K2TiCl5 (P4/mmm)

This crystal was modelled from Rb2TiF5 (P4/mmm) by replacing F by Cl, then replacing Rb by K.

How was it computed?
r2SCAN: meta-GGA DFT (VASP), gave the structure
PBEsol: plane-wave DFT (GPAW), relaxed for itself
MACE-MPA-0: machine-learned potential, relaxed for itself

Computing times, on virtual CPUs of a shared Intel Xeon server
Method | k-points | One run
r2SCAN (VASP) | 5×5×8 | not given
r2SCAN (GPAW) | 5×5×8 | 6.1 min on 8 CPUs
PBEsol (GPAW) | 5×5×8 | 4 min on 4 CPUs
rMS-RPBEl (VASP) | 5×5×8 | not given
HSE06 (VASP) | 3×3×4 | not given
MACE-MPA-0 | n/a | under 1 s on 1 CPU
PBEsol+DMFT (w2dynamics) | 8×6×6 | not given
One run is the wall time to compute the 8-atom cell from scratch, at fixed geometry with those k-points, plus any analysis of its bands, orbitals and charges, which differs between methods. DMFT's k-points and times are for primitive cells, which can have fewer atoms, and one run covers its bands and all the iterations of its loop.

A machine-learned potential finds that this structure, once disturbed, distorts and gains at least 14 meV per atom. r2SCAN tends to overstate a metal's moments. r2SCAN often misses the gap of magnetic compounds like this one. The density of states is a broadened average over interpolated bands, and can be 20% or more from the value at the Fermi level itself. Bulk K2TiCl5 (K2TiCl5) was computed with parallel spins. At its relaxed geometry under PBEsol, one antiparallel start ends about 125 meV per magnetic atom higher, and no other order was tried. The k-mesh alone can make changes of about 3% in the density of states, so its trend here is hardly resolved.

Where are the atoms?
The crystal is tetragonal, P4/mmm (No. 123), with a = 7.016 Å, c = 4.741 Å. Its sites are Cl 1b (0, 0, 1/2), 4j (0.243, 0.243, 0); Ti 1a (0, 0, 0); K 2e (0, 1/2, 1/2).

What is known of its stability?
At 0 K, MACE-MPA-0 finds a vibration that is very soft or unstable.

What does the calculation predict?
Property | Method and value
Formation energy (eV/atom) | r2SCAN gives −2.067, PBEsol gives −1.852, MACE-MPA-0 gives −1.911
Spin moment per atom (μB) | r2SCAN gives 0.12, PBEsol gives 0.12
Volume per atom (Å³) | r2SCAN gives 29.17, PBEsol gives 28.15, MACE-MPA-0 gives 30.12
Bulk modulus (GPa) | MACE-MPA-0 gives 15
Density of states within 0.4 eV of E_F (states/eV per atom) | r2SCAN gives 0.26, PBEsol gives 0.34

It has no band gap in r2SCAN, and the states at the Fermi level are mainly Ti d. Dynamical mean-field theory (PBEsol+DMFT in w2dynamics; U = 4.6 eV and J = 0.57 eV on Ti d; a static U of 4 eV on Cl p) describes the paramagnet at 600 K. Such results depend on U and J, and a gap is typically 0.6 eV off. The paramagnet is an insulator, whose states are 86% Ti d just below the gap and 90% just above. It has a gap of about 0.7 eV and unscreened d moments of up to 1.0 μB.